Relaxed structures: Ca2RuPt3Si4

One point defect at a time was put into Ca2RuPt3Si4: Ca-on-Si antisite (site 2 of 3); Pt vacancy (4-fold site). The perfect cell has 40 atoms. Its lattice was held, and the atoms relaxed.

Ca2RuPt3Si4 (P-4m2), relaxed in r2SCAN+SOC:
{"group": "P-4m2", "cell": {"a": 4.127, "c": 10.008}, "sites": [["Ca", "2g", 0, 0.5, 0.7485], ["Pt", "1b", 0.5, 0.5, 0], ["Pt", "2g", 0, 0.5, 0.3713], ["Ru", "1a", 0, 0, 0], ["Si", "1c", 0.5, 0.5, 0.5], ["Si", "1d", 0, 0, 0.5], ["Si", "2g", 0, 0.5, 0.1263]]}

A neutral Ca-on-Si antisite (site 2 of 3) in Ca2RuPt3Si4 (P-4m2), 40-atom cell, relaxed in r2SCAN:
{"group": "I-4m2", "cell": {"a": 8.261, "c": 20.039}, "sites": [["Ca", "2a", 0, 0, 0], ["Ca", "8i", 0, 0.2427, 0.6271], ["Ca", "8i", 0, 0.2547, 0.1275], ["Pt", "8h", 0.2498, 0.2502, 0.25], ["Pt", "8i", 0, 0.2454, 0.4327], ["Pt", "8i", 0, 0.2803, 0.9313], ["Ru", "2c", 0, 0.5, 0.25], ["Ru", "2d", 0, 0.5, 0.75], ["Ru", "4e", 0, 0, 0.2486], ["Si", "2b", 0, 0, 0.5], ["Si", "4f", 0, 0.5, 0.009], ["Si", "8g", 0.2461, 0.2461, 0.5], ["Si", "8i", 0, 0.2492, 0.312], ["Si", "8i", 0, 0.2493, 0.8126]]}

A neutral Ca-on-Si antisite (site 2 of 3) in Ca2RuPt3Si4 (P-4m2), 40-atom cell, relaxed in PBEsol:
{"group": "I-4m2", "cell": {"a": 8.216, "c": 19.993}, "sites": [["Ca", "2d", 0, 0.5, 0.75], ["Ca", "8i", 0, 0.2458, 0.8777], ["Ca", "8i", 0, 0.2571, 0.3774], ["Pt", "8g", 0.2499, 0.2499, 0], ["Pt", "8i", 0, 0.2196, 0.6815], ["Pt", "8i", 0, 0.255, 0.1825], ["Ru", "2a", 0, 0, 0], ["Ru", "2b", 0, 0, 0.5], ["Ru", "4f", 0, 0.5, 0.5014], ["Si", "2c", 0, 0.5, 0.25], ["Si", "4e", 0, 0, 0.2405], ["Si", "8h", 0.2466, 0.2534, 0.25], ["Si", "8i", 0, 0.2506, 0.0624], ["Si", "8i", 0, 0.2507, 0.563]]}

A neutral Pt vacancy (4-fold site) in Ca2RuPt3Si4 (P-4m2), 40-atom cell, relaxed in r2SCAN:
{"group": "I-4m2", "cell": {"a": 8.261, "c": 20.039}, "sites": [["Ca", "8i", 0, 0.2499, 0.1241], ["Ca", "8i", 0, 0.2521, 0.6247], ["Pt", "2b", 0, 0, 0.5], ["Pt", "4f", 0, 0.5, 0.0016], ["Pt", "8i", 0, 0.2483, 0.3131], ["Pt", "8i", 0, 0.2502, 0.8168], ["Ru", "8g", 0.2478, 0.2478, 0.5], ["Si", "2c", 0, 0.5, 0.25], ["Si", "2d", 0, 0.5, 0.75], ["Si", "4e", 0, 0, 0.2481], ["Si", "8h", 0.2479, 0.2521, 0.75], ["Si", "8i", 0, 0.2419, 0.9434], ["Si", "8i", 0, 0.2476, 0.4357]]}

A neutral Pt vacancy (4-fold site) in Ca2RuPt3Si4 (P-4m2), 40-atom cell, relaxed in PBEsol:
{"group": "I-4m2", "cell": {"a": 8.216, "c": 19.993}, "sites": [["Ca", "8i", 0, 0.2507, 0.124], ["Ca", "8i", 0, 0.2523, 0.6241], ["Pt", "2b", 0, 0, 0.5], ["Pt", "4f", 0, 0.5, 0.0015], ["Pt", "8i", 0, 0.2479, 0.3131], ["Pt", "8i", 0, 0.2505, 0.8176], ["Ru", "8g", 0.2473, 0.2473, 0.5], ["Si", "2c", 0, 0.5, 0.25], ["Si", "2d", 0, 0.5, 0.75], ["Si", "4e", 0, 0, 0.2475], ["Si", "8h", 0.2473, 0.2527, 0.75], ["Si", "8i", 0, 0.2393, 0.9437], ["Si", "8i", 0, 0.2478, 0.4351]]}

A neutral Pt vacancy (4-fold site) in Ca2RuPt3Si4 (P-4m2), 40-atom cell, relaxed in r2SCAN+SOC:
{"group": "I-4m2", "cell": {"a": 8.255, "c": 20.016}, "sites": [["Ca", "8i", 0, 0.25, 0.1243], ["Ca", "8i", 0, 0.2519, 0.625], ["Pt", "2b", 0, 0, 0.5], ["Pt", "4f", 0, 0.5, 0.0017], ["Pt", "8i", 0, 0.2484, 0.3131], ["Pt", "8i", 0, 0.2501, 0.8167], ["Ru", "8g", 0.248, 0.248, 0.5], ["Si", "2c", 0, 0.5, 0.25], ["Si", "2d", 0, 0.5, 0.75], ["Si", "4e", 0, 0, 0.2482], ["Si", "8h", 0.248, 0.252, 0.75], ["Si", "8i", 0, 0.243, 0.9428], ["Si", "8i", 0, 0.2477, 0.4355]]}
